Relaxed structures: MgCdZn2O4

Biaxial strain was applied to MgCdZn2O4 in the (001) plane. Positive strain is tensile. Indices refer to the conventional cell of the ordered crystal (Pm). The atoms and the rest of the lattice relaxed, so that the only stress is the imposed one.

MgCdZn2O4 (Pm), -1.6% biaxial strain in the (001) plane, relaxed in PBE (VASP):
{"group": "Pm", "cell": {"a": 5.34, "b": 3.308, "c": 5.983, "beta": 90.23}, "sites": [["Cd", "1b", 0.0024, 0.5, 0.6603], ["Mg", "1b", 0.5018, 0.5, 0.3253], ["O", "1a", 0.136, 0, 0.8652], ["O", "1a", 0.6216, 0, 0.168], ["O", "1b", 0.1297, 0.5, 0.3132], ["O", "1b", 0.5837, 0.5, 0.6573], ["Zn", "1a", 0.5061, 0, 0.8435], ["Zn", "1a", 0.9975, 0, 0.1672]]}

MgCdZn2O4 (Pm), -0.8% biaxial strain in the (001) plane, relaxed in PBE (VASP):
{"group": "Pm", "cell": {"a": 5.384, "b": 3.335, "c": 5.931, "beta": 90.23}, "sites": [["Cd", "1b", 0.0003, 0.5, 0.6616], ["Mg", "1b", 0.501, 0.5, 0.3245], ["O", "1a", 0.1371, 0, 0.8635], ["O", "1a", 0.623, 0, 0.1693], ["O", "1b", 0.1308, 0.5, 0.3117], ["O", "1b", 0.5847, 0.5, 0.6587], ["Zn", "1a", 0.5047, 0, 0.8424], ["Zn", "1a", 0.9971, 0, 0.1683]]}

MgCdZn2O4 (Pm), +0.8% biaxial strain in the (001) plane, relaxed in PBE (VASP):
{"group": "Pm", "cell": {"a": 5.471, "b": 3.389, "c": 5.829, "beta": 90.22}, "sites": [["Cd", "1b", 0.9964, 0.5, 0.6644], ["Mg", "1b", 0.4995, 0.5, 0.3229], ["O", "1a", 0.1392, 0, 0.8598], ["O", "1a", 0.6256, 0, 0.172], ["O", "1b", 0.1326, 0.5, 0.3086], ["O", "1b", 0.5867, 0.5, 0.6617], ["Zn", "1a", 0.5022, 0, 0.8405], ["Zn", "1a", 0.9966, 0, 0.1701]]}

MgCdZn2O4 (Pm), +1.6% biaxial strain in the (001) plane, relaxed in PBE (VASP):
{"group": "Pm", "cell": {"a": 5.514, "b": 3.416, "c": 5.78, "beta": 90.23}, "sites": [["Cd", "1b", 0.9946, 0.5, 0.6655], ["Mg", "1b", 0.4989, 0.5, 0.3225], ["O", "1a", 0.14, 0, 0.8576], ["O", "1a", 0.6267, 0, 0.1735], ["O", "1b", 0.1334, 0.5, 0.3069], ["O", "1b", 0.5876, 0.5, 0.6635], ["Zn", "1a", 0.5011, 0, 0.8399], ["Zn", "1a", 0.9964, 0, 0.1706]]}

MgCdZn2O4 (Pm), +1.6% biaxial strain in the (001) plane, other dimensions held, relaxed in PBE (VASP):
{"group": "Pm", "cell": {"a": 5.514, "b": 3.416, "c": 5.88, "beta": 90.23}, "sites": [["Cd", "1b", 0.997, 0.5, 0.6646], ["Mg", "1b", 0.4994, 0.5, 0.3233], ["O", "1a", 0.1389, 0, 0.8595], ["O", "1a", 0.6256, 0, 0.1715], ["O", "1b", 0.132, 0.5, 0.3091], ["O", "1b", 0.5875, 0.5, 0.6621], ["Zn", "1a", 0.5015, 0, 0.8406], ["Zn", "1a", 0.997, 0, 0.1693]]}
